Relaxed structures: TaW7N8

One point defect at a time was put into TaW7N8: N vacancy (site 8 of 8); W vacancy (site 1 of 7); W vacancy (site 2 of 7). The perfect cell has 32 atoms. Its lattice was held, and the atoms relaxed.

A neutral N vacancy (site 8 of 8) in TaW7N8 (Pm), 32-atom cell, relaxed in r2SCAN:
31
Lattice="0 -5.7287 0 -5.7346 0 -0.0082 0.0814 -2.8643 -9.9961" pbc="T T T"
W -2.856 -7.14 -9.983
W -2.856 -4.317 -9.983
N -4.21 -2.864 -9.144
Ta -0.591 -5.729 -8.774
Ta -0.634 -2.864 -8.757
N -2.083 -7.161 -7.916
N -2.083 -4.296 -7.916
W -4.2 -7.15 -7.504
W -4.2 -4.307 -7.504
N -5.626 -5.729 -6.694
N -5.67 -2.864 -6.671
W -2.084 -5.729 -6.263
W -2.075 -2.864 -6.232
N -3.518 -7.153 -5.411
N -3.518 -4.305 -5.411
W -5.686 -4.273 -5.015
W -5.686 -1.456 -5.015
N -1.363 -5.729 -4.202
N -1.419 -2.864 -4.141
W -3.533 -5.729 -3.757
W -3.543 -2.864 -3.713
N -4.997 -4.315 -2.941
N -4.997 -1.413 -2.941
W -1.449 -4.316 -2.517
W -1.449 -1.413 -2.517
N -2.892 -5.729 -1.688
N -2.92 -2.864 -1.583
W -5.003 -5.729 -1.251
W -5.037 -2.864 -1.27
N -0.728 -4.291 -0.441
N -0.728 -1.438 -0.441

A neutral N vacancy (site 8 of 8) in TaW7N8 (Pm), 32-atom cell, relaxed in PBEsol:
31
Lattice="0 -5.7092 0 -5.7096 0 -0.0141 0.0706 -2.8546 -9.943" pbc="T T T"
W -2.843 -7.12 -9.938
W -2.843 -4.298 -9.938
N -4.2 -2.855 -9.099
Ta -0.607 -5.709 -8.726
Ta -0.641 -2.855 -8.709
N -2.087 -7.136 -7.882
N -2.087 -4.283 -7.882
W -4.194 -7.13 -7.462
W -4.194 -4.288 -7.462
N -5.609 -5.709 -6.675
N -5.658 -2.855 -6.637
W -2.084 -5.709 -6.229
W -2.081 -2.855 -6.209
N -3.51 -7.128 -5.388
N -3.51 -4.29 -5.388
W -5.668 -4.267 -4.99
W -5.668 -1.442 -4.99
N -1.37 -5.709 -4.173
N -1.414 -2.855 -4.129
W -3.529 -5.709 -3.742
W -3.536 -2.855 -3.71
N -4.98 -4.298 -2.926
N -4.98 -1.411 -2.926
W -1.437 -4.292 -2.498
W -1.437 -1.417 -2.498
N -2.872 -5.709 -1.679
N -2.902 -2.855 -1.581
W -4.984 -5.709 -1.255
W -5.011 -2.855 -1.272
N -0.721 -4.276 -0.438
N -0.721 -1.433 -0.438

A neutral W vacancy (site 1 of 7) in TaW7N8 (Pm), 32-atom cell, relaxed in r2SCAN:
31
Lattice="0 -5.7287 0 -5.7346 0 -0.0082 0.0814 -2.8643 -9.9961" pbc="T T T"
N -4.267 -5.717 -9.136
N -4.267 -2.876 -9.136
Ta -0.675 -5.737 -8.778
Ta -0.675 -2.856 -8.778
N -2.091 -4.296 -7.977
N -2.097 -7.161 -7.781
W -4.199 -7.161 -7.603
W -4.282 -4.296 -7.531
N -5.633 -5.748 -6.739
N -5.633 -2.845 -6.739
W -2.056 -5.726 -6.225
W -2.056 -2.867 -6.225
N -3.506 -4.296 -5.473
N -3.563 -7.161 -5.365
W -5.682 -7.161 -5.075
W -0.014 -4.296 -4.946
N -1.401 -5.727 -4.117
N -1.401 -2.866 -4.117
W -3.523 -5.747 -3.737
W -3.523 -2.846 -3.737
N -4.983 -4.296 -2.924
N -5.015 -1.432 -2.87
W -1.403 -1.432 -2.48
W -1.497 -4.296 -2.409
N -2.844 -5.733 -1.704
N -2.844 -2.86 -1.704
W -4.98 -5.701 -1.251
W -4.98 -2.892 -1.251
N -0.631 -4.297 -0.501
N -0.76 -1.432 -0.393
W -2.907 -1.432 -0.026

A neutral W vacancy (site 1 of 7) in TaW7N8 (Pm), 32-atom cell, relaxed in PBEsol:
31
Lattice="0 -5.7092 0 -5.7096 0 -0.0141 0.0706 -2.8546 -9.943" pbc="T T T"
N -4.251 -5.7 -9.097
N -4.251 -2.863 -9.097
Ta -0.682 -5.719 -8.73
Ta -0.682 -2.845 -8.73
N -2.097 -4.282 -7.935
N -2.096 -7.137 -7.753
W -4.187 -7.137 -7.558
W -4.272 -4.282 -7.491
N -5.626 -5.725 -6.694
N -5.626 -2.839 -6.694
W -2.063 -5.706 -6.201
W -2.063 -2.858 -6.201
N -3.544 -7.137 -5.357
N -3.501 -4.282 -5.445
W -5.656 -7.137 -5.041
W -0.002 -4.282 -4.916
N -1.393 -5.71 -4.108
N -1.393 -2.854 -4.108
W -3.517 -5.726 -3.728
W -3.517 -2.837 -3.728
N -4.964 -4.282 -2.906
N -4.987 -1.427 -2.867
W -1.394 -1.427 -2.471
W -1.484 -4.282 -2.4
N -2.835 -5.711 -1.692
N -2.835 -2.852 -1.692
W -4.96 -5.685 -1.248
W -4.96 -2.879 -1.248
N -0.635 -4.282 -0.492
N -0.763 -1.427 -0.392
W -2.897 -1.427 -0.032

A neutral W vacancy (site 2 of 7) in TaW7N8 (Pm), 32-atom cell, relaxed in r2SCAN:
31
Lattice="0 -5.7287 0 -5.7346 0 -0.0082 0.0814 -2.8643 -9.9961" pbc="T T T"
N -4.231 -5.729 -9.237
N -4.209 -2.864 -9.074
Ta -0.584 -2.864 -8.852
Ta -0.683 -5.729 -8.775
N -2.058 -7.179 -7.954
N -2.058 -4.278 -7.954
W -4.187 -7.156 -7.487
W -4.187 -4.301 -7.487
N -5.626 -5.729 -6.708
N -5.652 -2.864 -6.684
W -2.064 -2.864 -6.289
W -2.098 -5.729 -6.165
N -3.531 -7.164 -5.382
N -3.531 -4.294 -5.382
W -5.681 -4.276 -5.008
W -5.681 -1.452 -5.008
N -1.407 -5.729 -4.126
N -1.41 -2.864 -4.125
W -3.525 -2.864 -3.733
W -3.636 -5.729 -3.638
N -5.001 -4.283 -2.967
N -5.001 -1.446 -2.967
W -1.404 -4.321 -2.492
W -1.404 -1.407 -2.492
N -2.824 -5.729 -1.712
N -2.928 -2.864 -1.611
W -5.028 -2.864 -1.273
N -0.781 -4.276 -0.422
N -0.781 -1.452 -0.422
W -2.907 -4.299 -0.033
W -2.907 -1.43 -0.033

A neutral W vacancy (site 2 of 7) in TaW7N8 (Pm), 32-atom cell, relaxed in PBEsol:
31
Lattice="0 -5.7092 0 -5.7096 0 -0.0141 0.0706 -2.8546 -9.943" pbc="T T T"
N -4.224 -5.709 -9.191
N -4.199 -2.855 -9.038
Ta -0.596 -2.855 -8.802
Ta -0.689 -5.709 -8.729
N -2.062 -7.154 -7.908
N -2.062 -4.264 -7.908
W -4.181 -7.134 -7.451
W -4.181 -4.284 -7.451
N -5.615 -5.709 -6.674
N -5.637 -2.855 -6.654
W -2.061 -2.855 -6.252
W -2.097 -5.709 -6.143
N -3.52 -7.138 -5.36
N -3.52 -4.28 -5.36
W -5.659 -4.265 -4.985
W -5.659 -1.444 -4.985
N -1.396 -5.709 -4.113
N -1.401 -2.855 -4.112
W -3.514 -2.855 -3.719
W -3.617 -5.709 -3.625
N -4.982 -4.272 -2.944
N -4.982 -1.438 -2.944
W -1.4 -4.303 -2.481
W -1.4 -1.406 -2.481
N -2.817 -5.709 -1.701
N -2.917 -2.855 -1.61
W -5.014 -2.855 -1.275
N -0.774 -4.264 -0.427
N -0.774 -1.446 -0.427
W -2.894 -4.285 -0.034
W -2.894 -1.424 -0.034
